CeNi2GaAs (I4mm)

The starting structure is that of CeNi2Ge2 (I4/mmm), with Ge replaced by equal parts of Ga and As in one ordered arrangement.

The geometry is from PBEsol (420 eV cutoff) under symmetry constraints. Single-point runs followed with r2SCAN. Values from the machine-learned potential MACE-MPA-0 follow a separate relaxation.

Computing times, on virtual CPUs of a shared Intel Xeon (Granite Rapids) server
Method | k-points | One run
PBEsol | 9×9×9 | 66 s on 1 CPU
r2SCAN | 9×9×9 | 6.2 min on 1 CPU
MACE-MPA-0 | n/a | under 1 s on 1 CPU
One run is the wall time to compute the 5-atom cell from scratch, at fixed geometry with those k-points, plus any analysis of its bands, orbitals and charges, which differs between methods.

The density of states is a broadened average over interpolated bands, and can be 20% or more from the value at the Fermi level itself. The orbitals' densities at the program's own Fermi level add up to more than the PBEsol density of states. Two such values in three are over 10% too low, and some by half. The properties listed below are for a state with no moment on Ni.

Tetragonal, I4mm (No. 107), with a = 4.067 Å, c = 9.697 Å
Ni 4b (0, 1/2, 0.251)
Ga 2a (0, 0, 0.630)
As 2a (0, 0, 0.370)
Ce 2a (0, 0, 0.997)

Formation energy (eV/atom): PBEsol gives −0.709, MACE-MPA-0 gives −0.676
Volume per atom (Å³): PBEsol gives 16.04, MACE-MPA-0 gives 16.74
Bulk modulus (GPa): MACE-MPA-0 gives 98
Density of states at E_F (states/eV per atom): PBEsol gives 1.30, r2SCAN gives 0.99
Highest phonon at Γ (cm⁻¹): PBEsol gives 258, MACE-MPA-0 gives 218

It has no band gap in PBEsol, and the states at the Fermi level are mainly Ce f and Ni d.

At 0 K, PBEsol finds almost no stiffness against one strain.